Crystal record: Fe2CoPt3Ni2 (Pmmm)

The starting structure is that of FePt2Ni (P4/mmm), with 1/4 of the Pt replaced by Co in one ordered arrangement.

Method
PBEsol: plane-wave DFT (Quantum ESPRESSO), gave the structure
MACE-MPA-0: machine-learned potential, relaxed for itself
LAK: meta-GGA DFT (VASP), at the PBEsol geometry

Computing times, on virtual CPUs of a shared server
Method | k-points | One run
PBEsol (Quantum ESPRESSO) | 9×10×5 | 2.9 min on 16 CPUs
LAK (VASP) | 9×10×5 | not given
MACE-MPA-0 | n/a | under 1 s on 1 CPU
One run is the wall time to compute the 8-atom cell from scratch, at fixed geometry with those k-points, plus any analysis of its bands, orbitals and charges, which differs between methods.

The density of states is a broadened average over interpolated bands, and can be 20% or more from the value at the Fermi level itself. Bulk Fe2CoPt3Ni2 was computed with parallel spins. At its relaxed geometry under PBEsol, one antiparallel start ends about 15 meV per magnetic atom higher, and no other order was tried.

Properties
Property | PBEsol | MACE-MPA-0 | LAK
Formation energy (eV/atom) | −0.168 | −0.175 | n/a
Spin moment per atom (μB) | 1.29 | n/a | 1.40
Volume per atom (Å³) | 12.57 | 13.22 | n/a
Bulk modulus (GPa) | n/a | 220 | n/a
Density of states at E_F (states/eV per atom) | 0.61 | n/a | 0.34

It has no band gap in PBEsol, and the states at the Fermi level are mainly Ni d, Fe d and Pt d.

Stability
At 0 K, MACE-MPA-0 finds no imaginary vibration in a supercell of 32 atoms.

Structure
The crystal is orthorhombic (Pmmm). Its primitive cell in JSON:
{"lattice_angstrom": [[3.7737, 0.0, 0.0], [0.0, 3.7109, 0.0], [0.0, 0.0, 7.1818]], "species": ["Fe", "Fe", "Co", "Ni", "Ni", "Pt", "Pt", "Pt"], "fractional": [[0.0, 0.0, 0.7399], [0.0, 0.0, 0.2601], [0.0, 0.5, 0.5], [0.5, 0.5, 0.7445], [0.5, 0.5, 0.2555], [0.5, 0.0, 0.0], [0.0, 0.5, 0.0], [0.5, 0.0, 0.5]]}